Relaxed structures: K4BeP2

In K4BeP2, every P atom was replaced by As or Sb. Each began in the structure of K4BeP2, and the atoms and the lattice relaxed within its symmetry.

K4BeAs2 (R-3m), relaxed in PBEsol (VASP):
{"group": "R-3m", "cell": {"a": 5.623, "c": 25.743}, "sites": [["As", "6c", 0, 0, 0.0807], ["Be", "3a", 0, 0, 0], ["K", "6c", 0, 0, 0.2087], ["K", "6c", 0, 0, 0.3762]]}

K4BeAs2 (R-3m), held on the lattice of K4BeP2, relaxed in PBEsol (VASP):
{"group": "R-3m", "cell": {"a": 5.513, "c": 25.008}, "sites": [["As", "6c", 0, 0, 0.0822], ["Be", "3a", 0, 0, 0], ["K", "6c", 0, 0, 0.2095], ["K", "6c", 0, 0, 0.3756]]}
